Orthorhombic Nb3CoRu2Si3 from first principles

This crystal was derived from HfRuSi (P-62m) by replacing Hf by Nb, then replacing 33.3% of the Ru by Co in an ordered pattern.

How was it computed?
We optimised the atoms and lattice with plane-wave r2SCAN in VASP, keeping the symmetry. We then ran the hybrid HSE06 (VASP) on the result. For comparison we relaxed it with PBEsol (VASP).

Computing times, on virtual CPUs of a shared Intel Xeon server
Method | k-points | One run
r2SCAN (VASP) | 6×6×9 | not given
r2SCAN (GPAW) | 6×6×9 | 4 min on 8 CPUs
PBEsol (VASP) | 6×6×9 | not given
mBEEF (VASP) | 6×6×9 | not given
rSCAN (VASP) | 6×6×9 | not given
HSE06 (VASP) | 6×6×8 | not given
RPA@PBEsol (VASP) | n/a | not given
One run is the wall time to compute the 9-atom cell from scratch, at fixed geometry with those k-points, plus any analysis of its bands, orbitals and charges, which differs between methods. HSE06 (VASP) takes its exact exchange from every second k-point along each axis. The RPA's time for a cell covers about twenty starts of its program, on the primitive cell and several k-meshes, which count as one run.

A machine-learned potential finds that this structure, once disturbed, distorts and gains at least 6 meV per atom. The properties listed below are for a state with no moment on Co. HSE06 tends to make a metal's bands too wide and its moments too large, so a GGA is often nearer to measurement. The density of states is a broadened average over interpolated bands, and can be 20% or more from the value at the Fermi level itself.

Where are the atoms?
{"space_group": "Amm2 (No. 38)", "abc_angstrom": [3.742, 10.966, 6.235], "angles": [90, 90, 90], "sites": [["Si", "2a", 0, 0, 0.9856], ["Si", "4e", 0.5, 0.3377, 0.0063], ["Co", "2b", 0.5, 0, 0.7526], ["Ru", "4e", 0.5, 0.1223, 0.1216], ["Nb", "2a", 0, 0, 0.4213], ["Nb", "4d", 0, 0.2887, 0.2923]]}

What does the calculation predict?
Formation energy (eV/atom): r2SCAN gives −0.661, PBEsol gives −0.697
Volume per atom (Å³): r2SCAN gives 14.22, PBEsol gives 14.03
Density of states within 0.4 eV of E_F (states/eV per atom): r2SCAN gives 0.69, HSE06 gives 0.42, PBEsol gives 0.75

It has no band gap in r2SCAN, and the states at the Fermi level are mainly Nb d, Ru d and Co d. It has none in HSE06 either.

What is known of its stability?
At 0 K, the machine-learned potential MACE-MPA-0 finds it unstable, with imaginary vibration in a supercell of 72 atoms (down to 73i cm⁻¹). The RPA's numerical error is about 5 meV per atom in a crystal with a clear gap and 15 in one without (40 in a magnetic metal), or at times three times that, so it doesn't resolve smaller differences. Its formation energies count from magnetic elements whose own energies can be 0.1 to 0.2 eV per atom off. In RPA@PBEsol (VASP), at the r2SCAN geometry and so with some strain energy, this crystal's formation energy from the elements is −0.625 eV/atom.